Crystal record: Ti8PdAuZn2 (I4/mmm)

This crystal was modelled from Ti4AgZn (P4/mmm) by replacing 50% of the Ag by Pd in an ordered pattern, then replacing Ag by Au.

Our DFT code relaxed the cell in r2SCAN, with our DFT code's soft PAW datasets, plane waves to 500 eV, Gaussian smearing of 0.1 eV. That geometry also served for the hybrid HSE06 (our DFT code). A copy was also relaxed with PBEsol (our DFT code) and the machine-learned potential PET-OMAD-S.

Computing times, on virtual CPUs of a shared AMD EPYC server
Method | k-points | One run
r2SCAN (our DFT code) | 8×8×8 | 2 min on 1 CPU
r2SCAN (VASP) | 8×8×8 | not given
PBEsol (our DFT code) | 8×8×8 | 78 s on 1 CPU
r2SCAN+rVV10 (our DFT code) | 8×8×8 | 85 s on 1 CPU
TM (VASP) | 8×8×8 | not given
HSE06 (our DFT code) | 8×8×8 | 76 s on 16 CPUs
PET-OMAD-S | n/a | under 1 s on 1 CPU
One run is the wall time to compute the 12-atom cell from scratch, at fixed geometry with those k-points, plus any analysis of its bands, orbitals and charges, which differs between methods.

HSE06 tends to make a metal's bands too wide and its moments too large, so a GGA is often nearer to measurement. The density of states is a broadened average over interpolated bands, and can be 20% or more from the value at the Fermi level itself.

Property | Method and value
Formation energy (eV/atom) | r2SCAN gives −0.314, PBEsol gives −0.299, PET-OMAD-S gives −0.292
Volume per atom (Å³) | r2SCAN gives 16.26, PBEsol gives 15.87, PET-OMAD-S gives 15.90
Bulk modulus (GPa) | PBEsol gives 136, PET-OMAD-S gives 121
Density of states within 0.4 eV of E_F (states/eV per atom) | r2SCAN gives 0.65, HSE06 gives 0.42, PBEsol gives 0.75
Shear modulus (GPa) | PBEsol gives 56, PET-OMAD-S gives 39
Debye temperature from elasticity (K) | PBEsol gives 372, PET-OMAD-S gives 313

It has no band gap in r2SCAN, and the states at the Fermi level are mainly Ti d. It has none in HSE06 either.

At 0 K, PBEsol finds no imaginary vibration at the zone centre, though PET-OMAD-S finds it unstable, with imaginary vibration in a supercell of 48 atoms (down to 32i cm⁻¹).

data_Ti8PdAuZn2
_symmetry_space_group_name_H-M 'I4/mmm'
_symmetry_Int_Tables_number 139
_cell_length_a 4.252
_cell_length_b 4.252
_cell_length_c 21.588
_cell_angle_alpha 90
_cell_angle_beta 90
_cell_angle_gamma 90
loop_
_atom_site_label
_atom_site_fract_x
_atom_site_fract_y
_atom_site_fract_z
Ti1 0 0 0.1697
Ti2 0 0 0.3298
Ti3 0 0.5 0.0852
Zn1 0 0.5 0.25
Pd1 0 0 0
Au1 0 0 0.5